Relaxed structures: AlNbO4

In strained AlNbO4, one Nb atom in 4 was replaced by Ti or Mo. All runs used one cell of 24 atoms, in which the atoms and the lattice normal to the strained plane relaxed.

AlNbO4 (Cmmm), under +2% of biaxial strain in the (001) plane ({001} on the underlying tetragonal axes), relaxed in PBE (VASP):
{"group": "Cmmm", "cell": {"a": 6.561, "b": 6.717, "c": 2.967}, "sites": [["Al", "2c", 0, 0.5, 0.5], ["Nb", "2a", 0, 0, 0], ["O", "4g", 0.1923, 0.5, 0], ["O", "4j", 0, 0.1981, 0.5]]}

AlNbO4 (Cmmm), under +2% of biaxial strain in the (001) plane ({001} on the underlying tetragonal axes), relaxed in r2SCAN (GPAW):
{"group": "Cmmm", "cell": {"a": 6.561, "b": 6.717, "c": 2.941}, "sites": [["Al", "2c", 0, 0.5, 0.5], ["Nb", "2a", 0, 0, 0], ["O", "4g", 0.1925, 0.5, 0], ["O", "4j", 0, 0.1968, 0.5]]}

Ti substituting for Nb in AlNbO4 (Cmmm), under +2% of biaxial strain in the (001) plane ({001} on the underlying tetragonal axes), 1 in 4, relaxed in PBE (VASP):
{"group": "Immm", "cell": {"a": 6.561, "b": 6.717, "c": 11.77}, "sites": [["Al", "4j", 0, 0.5, 0.1242], ["Al", "4j", 0, 0.5, 0.3763], ["Nb", "2c", 0, 0, 0.5], ["Nb", "4i", 0, 0, 0.2449], ["O", "4e", 0.1932, 0.5, 0.5], ["O", "4f", 0.1921, 0.5, 0], ["O", "8l", 0, 0.1983, 0.1239], ["O", "8l", 0, 0.1993, 0.375], ["O", "8m", 0.1916, 0.5, 0.2492], ["Ti", "2a", 0, 0, 0]]}

Mo substituting for Nb in AlNbO4 (Cmmm), under +2% of biaxial strain in the (001) plane ({001} on the underlying tetragonal axes), 1 in 4, spin-polarized, relaxed in PBE (VASP):
{"group": "Immm", "cell": {"a": 6.561, "b": 6.717, "c": 11.756}, "sites": [["Al", "4j", 0, 0.5, 0.1233], ["Al", "4j", 0, 0.5, 0.3718], ["Mo", "2a", 0, 0, 0], ["Nb", "2c", 0, 0, 0.5], ["Nb", "4i", 0, 0, 0.2461], ["O", "4e", 0.1997, 0.5, 0.5], ["O", "4f", 0.1932, 0.5, 0], ["O", "8l", 0, 0.1999, 0.3747], ["O", "8l", 0, 0.204, 0.1234], ["O", "8m", 0.1931, 0.5, 0.2503]]}

Mo substituting for Nb in AlNbO4 (Cmmm), under +2% of biaxial strain in the (001) plane ({001} on the underlying tetragonal axes), 1 in 4, spin-polarized, relaxed in r2SCAN (GPAW):
{"group": "Immm", "cell": {"a": 6.561, "b": 6.717, "c": 11.666}, "sites": [["Al", "4j", 0, 0.5, 0.1233], ["Al", "4j", 0, 0.5, 0.3716], ["Mo", "2a", 0, 0, 0], ["Nb", "2c", 0, 0, 0.5], ["Nb", "4i", 0, 0, 0.2462], ["O", "4e", 0.2007, 0.5, 0.5], ["O", "4f", 0.1933, 0.5, 0], ["O", "8l", 0, 0.1985, 0.3748], ["O", "8l", 0, 0.2025, 0.1242], ["O", "8m", 0.1933, 0.5, 0.2504]]}
